Relaxed structures: In2AlSb3

In In2AlSb3, every Sb atom was replaced by P or As. Each began in the structure of In2AlSb3, and the atoms and the lattice relaxed within its symmetry.

In2AlSb3 (P3m1), relaxed in r2SCAN (our DFT code):
{"group": "P3m1", "cell": {"a": 4.544, "c": 11.139}, "sites": [["Al", "1b", "1/3", "2/3", 0.3339], ["In", "1a", 0, 0, 0.0043], ["In", "1c", "2/3", "1/3", 0.661], ["Sb", "1a", 0, 0, 0.7507], ["Sb", "1b", "1/3", "2/3", 0.0942], ["Sb", "1c", "2/3", "1/3", 0.4059]]}

In2AlSb3 (P3m1), relaxed in PBEsol+D3(BJ) (SIESTA):
{"group": "P3m1", "cell": {"a": 4.496, "c": 11.016}, "sites": [["Al", "1b", "1/3", "2/3", 0.3349], ["In", "1a", 0, 0, 0.0042], ["In", "1c", "2/3", "1/3", 0.6605], ["Sb", "1a", 0, 0, 0.7506], ["Sb", "1b", "1/3", "2/3", 0.0944], ["Sb", "1c", "2/3", "1/3", 0.4056]]}

In2AlP3 (P3m1), relaxed in r2SCAN (our DFT code):
{"group": "P3m1", "cell": {"a": 4.072, "c": 9.997}, "sites": [["Al", "1b", "1/3", "2/3", 0.3333], ["In", "1a", 0, 0, 0.0058], ["In", "1c", "2/3", "1/3", 0.6595], ["P", "1a", 0, 0, 0.7513], ["P", "1b", "1/3", "2/3", 0.0973], ["P", "1c", "2/3", "1/3", 0.4028]]}

In2AlP3 (P3m1), relaxed in PBEsol+D3(BJ) (SIESTA):
{"group": "P3m1", "cell": {"a": 4.045, "c": 9.924}, "sites": [["Al", "1b", "1/3", "2/3", 0.3344], ["In", "1a", 0, 0, 0.0056], ["In", "1c", "2/3", "1/3", 0.6589], ["P", "1a", 0, 0, 0.7511], ["P", "1b", "1/3", "2/3", 0.0973], ["P", "1c", "2/3", "1/3", 0.4026]]}

In2AlAs3 (P3m1), relaxed in r2SCAN (our DFT code):
{"group": "P3m1", "cell": {"a": 4.215, "c": 10.343}, "sites": [["Al", "1b", "1/3", "2/3", 0.3335], ["As", "1a", 0, 0, 0.7512], ["As", "1b", "1/3", "2/3", 0.0967], ["As", "1c", "2/3", "1/3", 0.4034], ["In", "1a", 0, 0, 0.0055], ["In", "1c", "2/3", "1/3", 0.6598]]}

In2AlAs3 (P3m1), relaxed in PBEsol+D3(BJ) (SIESTA):
{"group": "P3m1", "cell": {"a": 4.192, "c": 10.281}, "sites": [["Al", "1b", "1/3", "2/3", 0.3346], ["As", "1a", 0, 0, 0.7509], ["As", "1b", "1/3", "2/3", 0.0968], ["As", "1c", "2/3", "1/3", 0.4032], ["In", "1a", 0, 0, 0.0052], ["In", "1c", "2/3", "1/3", 0.6593]]}

In2AlAs3 (P3m1), held on the lattice of In2AlSb3, relaxed in r2SCAN (our DFT code):
{"group": "P3m1", "cell": {"a": 4.544, "c": 11.139}, "sites": [["Al", "1b", "1/3", "2/3", 0.3299], ["As", "1a", 0, 0, 0.7511], ["As", "1b", "1/3", "2/3", 0.0956], ["As", "1c", "2/3", "1/3", 0.4045], ["In", "1a", 0, 0, 0.0069], ["In", "1c", "2/3", "1/3", 0.662]]}

In2AlAs3 (P3m1), held on the lattice of In2AlSb3, relaxed in PBEsol+D3(BJ) (SIESTA):
{"group": "P3m1", "cell": {"a": 4.496, "c": 11.016}, "sites": [["Al", "1b", "1/3", "2/3", 0.3315], ["As", "1a", 0, 0, 0.7509], ["As", "1b", "1/3", "2/3", 0.0951], ["As", "1c", "2/3", "1/3", 0.4048], ["In", "1a", 0, 0, 0.0062], ["In", "1c", "2/3", "1/3", 0.6614]]}
